Computed properties of YCuZnAl (R3m)

YCuZnAl was modelled from CaCuZnAl (R3m) by replacing Ca by Y.

Our DFT code relaxed the cell in r2SCAN, with our DFT code's soft PAW datasets, plane waves to 500 eV, Gaussian smearing of 0.1 eV. A copy was also relaxed with the hybrid HSE06 (our DFT code).

Computing times, on virtual CPUs of a shared AMD EPYC server
Method | k-points | One run
r2SCAN (our DFT code) | 11×11×11 | 40 s on 1 CPU
MS2 (GPAW) | 11×11×11 | not given
HSE06 (our DFT code) | 9×9×9 | 43 s on 6 CPUs
One run is the wall time to compute the 4-atom cell from scratch, at fixed geometry with those k-points, plus any analysis of its bands, orbitals and charges, which differs between methods.

The plasma energy is the unscreened one, from the bands' slopes on the Fermi surface, which was sampled on a fine grid of its own, and not on the k-mesh. It is not the plasmon's energy, which is shifted by transitions between bands. Among metals that have been measured, Drude fits to optical data mostly come within 10% of such values for simple and noble metals. They are up to about 40% lower for transition metals and their compounds, and lower still for strongly correlated ones. The mean over directions is a root mean square. The resistivity is only the part that phonons cause in a perfect, ordered crystal, by the Boltzmann equation with harmonic phonons and no thermal expansion. In tests, half of 74 compounds measured 1.1 to 2 times r2SCAN's value, or 1.2 to 2.1 times PBEsol's, in part from their defects. A quarter measured more, carbides often several times as much, and a few about a third less than was computed. The mean over directions is the inverse of the mean conductivity, and is near a polycrystal's value. HSE06 tends to make a metal's bands too wide and its moments too large, so a GGA is often nearer to measurement.

data_YCuZnAl
_symmetry_space_group_name_H-M 'R3m'
_symmetry_Int_Tables_number 160
_cell_length_a 4.201
_cell_length_b 4.201
_cell_length_c 14.626
_cell_angle_alpha 90
_cell_angle_beta 90
_cell_angle_gamma 120
loop_
_atom_site_label
_atom_site_fract_x
_atom_site_fract_y
_atom_site_fract_z
Al1 0 0 0.5156
Y1 0 0 0.0007
Cu1 0 0 0.2023
Zn1 0 0 0.7909

Method | Formation energy (eV/atom) | Volume per atom (Å³) | Resistivity from phonons at 300 K (mean over directions), in μΩ cm | Drude plasma energy (mean over directions), in eV
r2SCAN | −0.379 | 18.63 | 23.2 | 5.02
HSE06 | −0.353 | 19.00 | n/a | n/a

It has no band gap in r2SCAN. It has none in HSE06 either.

At 0 K, r2SCAN finds no imaginary vibration in a supercell of 256 atoms.